Crystal record: Na3MnO4 (I-42m)

This crystal was modelled from K3MnO4 (I-42m) by replacing K by Na.

HSE06: hybrid DFT (VASP), gave the structure
r2SCAN: meta-GGA DFT (VASP), relaxed for itself
PBEsol+U: plane-wave DFT (VASP; U = 4 eV on Mn d), at the HSE06 geometry

Computing times, on virtual CPUs of a shared AMD EPYC server
Method | k-points | One run
HSE06 (VASP) | 3×3×3 | 6.9 min on 16 CPUs
r2SCAN (VASP) | 6×6×6 | 4.7 min on 2 CPUs
PBEsol+U (VASP) | 6×6×6 | 3.8 min on 1 CPU
TM (VASP) | 6×6×6 | 5 min on 2 CPUs
DD-RSH-CAM (VASP) | 3×3×3 | 13 min on 8 CPUs
One run is the wall time to compute the 8-atom cell from scratch, at fixed geometry with those k-points, plus any analysis of its bands, orbitals and charges, which differs between methods. One run of DD-RSH-CAM (VASP) leaves out the run for its permittivity. Semilocal runs correct the energies, forces and stresses of HSE06 (VASP) for a coarse k-mesh, and a single run's time leaves them out.

A machine-learned potential finds that this structure, once disturbed, distorts and gains at least 28 meV per atom. The formation energy's elemental references include antiferromagnetic fcc Mn. The HSE06 k-mesh is coarse, which can put its gap about 0.05 eV off. The spins were started parallel, and another order may lie lower.

data_Na3MnO4
_symmetry_space_group_name_H-M 'I-42m'
_symmetry_Int_Tables_number 121
_cell_length_a 5.798
_cell_length_b 5.798
_cell_length_c 6.548
_cell_angle_alpha 90
_cell_angle_beta 90
_cell_angle_gamma 90
loop_
_atom_site_label
_atom_site_fract_x
_atom_site_fract_y
_atom_site_fract_z
O1 0.1692 0.1692 0.3535
Na1 0 0 0
Na2 0 0.5 0.25
Mn1 0 0 0.5

Band gap (eV): HSE06 gives 3.59, r2SCAN gives 1.85, PBEsol+U gives 1.92
Formation energy (eV/atom): HSE06 gives −1.554, r2SCAN gives −1.846
Spin moment per atom (μB): HSE06 gives 0.25, r2SCAN gives 0.25, PBEsol+U gives 0.25
Volume per atom (Å³): HSE06 gives 13.76, r2SCAN gives 13.41

In HSE06 the valence edge is mainly O p and Mn d. The hybrid DD-RSH-CAM in the program VASP disagrees on the band gap, giving 5.87 eV. PBEsol in the program GPAW disagrees on the band gap, giving 0.92 eV. PBEsol+DMFT in the program w2dynamics has no result, as its self-consistent loop didn't settle.

At 0 K, the machine-learned potential SevenNet-0+D3(BJ) finds a vibration that is very soft or unstable.